Relaxed structures: PbSiGe2

In PbSiGe2, one Ge atom in 14 (next to 1 Pb and 3 Si) was replaced by P or Sb. All runs used one cell of 28 atoms, in which the atoms and the lattice relaxed.

P substituting for Ge (next to 1 Pb and 3 Si) in PbSiGe2 (R3m), 1 in 14, relaxed in PBE:
{"group": "R3", "cell": {"a": 11.192, "c": 21.136}, "sites": [["Ge", "3a", 0, 0, 0.3855], ["Ge", "9b", 0.0481, 0.2405, 0.5323], ["Ge", "9b", 0.0489, 0.2422, 0.0516], ["Ge", "9b", 0.1436, 0.7175, 0.8672], ["Ge", "9b", 0.1454, 0.7123, 0.3858], ["P", "3a", 0, 0, 0.8672], ["Pb", "3a", 0, 0, 0.001], ["Pb", "9b", 0.0466, 0.2375, 0.664], ["Pb", "9b", 0.1403, 0.7107, 0.9995], ["Si", "3a", 0, 0, 0.499], ["Si", "9b", 0.0496, 0.2377, 0.1657], ["Si", "9b", 0.1489, 0.7123, 0.4996]]}

Sb substituting for Ge (next to 1 Pb and 3 Si) in PbSiGe2 (R3m), 1 in 14, relaxed in PBE:
{"group": "R3", "cell": {"a": 11.298, "c": 21.241}, "sites": [["Ge", "3a", 0, 0, 0.3847], ["Ge", "9b", 0.0447, 0.2343, 0.5337], ["Ge", "9b", 0.0507, 0.2463, 0.0521], ["Ge", "9b", 0.1436, 0.7163, 0.3841], ["Ge", "9b", 0.1439, 0.7116, 0.8659], ["Pb", "3a", 0, 0, 0.0113], ["Pb", "9b", 0.0497, 0.238, 0.6656], ["Pb", "9b", 0.1427, 0.7117, 0.9977], ["Sb", "3a", 0, 0, 0.87], ["Si", "3a", 0, 0, 0.4985], ["Si", "9b", 0.0465, 0.2387, 0.1654], ["Si", "9b", 0.1318, 0.7178, 0.4972]]}
